Crystal record: Y4Bi2Se9 (P-1)

This crystal was modelled from Bi2Se3 (R-3m) by replacing 66.7% of the Bi by Sb in an ordered pattern, then replacing Sb by Y.

How was it computed?
r2SCAN+D3(BJ): meta-GGA DFT (VASP), gave the structure
G0W0@r2SCAN: many-body GW (VASP), at the r2SCAN+D3(BJ) geometry

Computing times, on virtual CPUs of a shared Intel Xeon server
Method | k-points | One run
r2SCAN+D3(BJ) (VASP) | 4×4×3 | 4.1 min on 8 CPUs
HSE06+D3(BJ) (VASP) | 3×3×2 | 26 min on 16 CPUs
G0W0@r2SCAN (VASP) | 2×2×1 | 12 min on 16 CPUs
evGW0@PBEsol (VASP) | 2×2×1 | 27 min on 16 CPUs
One run is the wall time to compute the 15-atom cell from scratch, at fixed geometry with those k-points, plus any analysis of its bands, orbitals and charges, which differs between methods. Semilocal runs correct the energies, forces and stresses of HSE06+D3(BJ) (VASP) for a coarse k-mesh, and a single run's time leaves them out.

The G0W0@r2SCAN gap is rough, as its basis and k-mesh aren't fully converged. Spin-orbit coupling is left out of the properties listed below, though the crystal holds Bi.

Where are the atoms?
data_Y4Bi2Se9
_symmetry_space_group_name_H-M 'P-1'
_symmetry_Int_Tables_number 2
_cell_length_a 7.14
_cell_length_b 7.171
_cell_length_c 9.994
_cell_angle_alpha 96.81
_cell_angle_beta 97.04
_cell_angle_gamma 119.85
loop_
_atom_site_label
_atom_site_fract_x
_atom_site_fract_y
_atom_site_fract_z
Se1 0 0 0
Se2 0.3212 0.6426 0
Se3 0.2179 0.2251 0.6582
Se4 0.4412 0.1138 0.3418
Se5 0.121 0.4527 0.3419
Y1 0.3968 0.3942 0.1867
Bi1 0.7389 0.0698 0.2097
Y2 0.0647 0.73 0.1866

What does the calculation predict?
Band gap (eV): r2SCAN+D3(BJ) gives 1.92, G0W0@r2SCAN gives 2.52
Formation energy (eV/atom): r2SCAN+D3(BJ) gives −1.580
Volume per atom (Å³): r2SCAN+D3(BJ) gives 28.72
Harmonic-mean hole mass (m_e): r2SCAN+D3(BJ) gives 1.04

In r2SCAN+D3(BJ) the gap is indirect; the valence edge is mainly Se p; the conduction edge is mainly Y d and Bi p. The self-consistent evGW0@PBEsol in the program VASP gives a band gap of 2.55 eV. Rev-vdW-DF2 in the program VASP disagrees on the harmonic-mean hole mass, giving 0.76 m_e.

What is known of its stability?
At 0 K, the machine-learned potential MACE-MPA-0+D3(BJ) finds no imaginary vibration in a supercell of 60 atoms.